Orthorhombic La2AgPbSi2 from first principles

This crystal was derived from La2HgPbSi2 (Imm2; itself made from LaAlSi by substitution) by replacing Hg by Ag.

Method
The geometry is from PBEsol (VASP, 450 eV cutoff) under symmetry constraints. Values from the machine-learned potential MACE-MPA-0 follow a separate relaxation.

Computing times, on virtual CPUs of a shared server
Method | k-points | One run
PBEsol (VASP) | 8×8×8 | 2.8 min on 2 CPUs
MACE-MPA-0 | n/a | under 1 s on 1 CPU
One run is the wall time to compute the 6-atom cell from scratch, at fixed geometry with those k-points, plus any analysis of its bands, orbitals and charges, which differs between methods.

A machine-learned potential finds that this structure, once disturbed, distorts and gains at least 13 meV per atom. The density of states is a broadened average over interpolated bands, and can be 20% or more from the value at the Fermi level itself.

Structure
{"space_group": "Imm2 (No. 44)", "abc_angstrom": [4.351, 4.423, 15.24], "angles": [90, 90, 90], "sites": [["Si", "2b", 0.5, 0, 0.4694], ["Si", "2a", 0, 0, 0.1951], ["La", "2b", 0, 0.5, 0.3772], ["La", "2a", 0, 0, 0.626], ["Ag", "2a", 0, 0, 0.0365], ["Pb", "2b", 0.5, 0, 0.2958]]}

Properties
Method | Formation energy (eV/atom) | Volume per atom (Å³) | Density of states at E_F (states/eV per atom)
PBEsol | −0.492 | 24.44 | 0.51
MACE-MPA-0 | −0.451 | 25.46 | n/a

It has no band gap in PBEsol.

Stability
At 0 K, MACE-MPA-0 finds it unstable, with imaginary vibration at the zone centre (down to 59i cm⁻¹).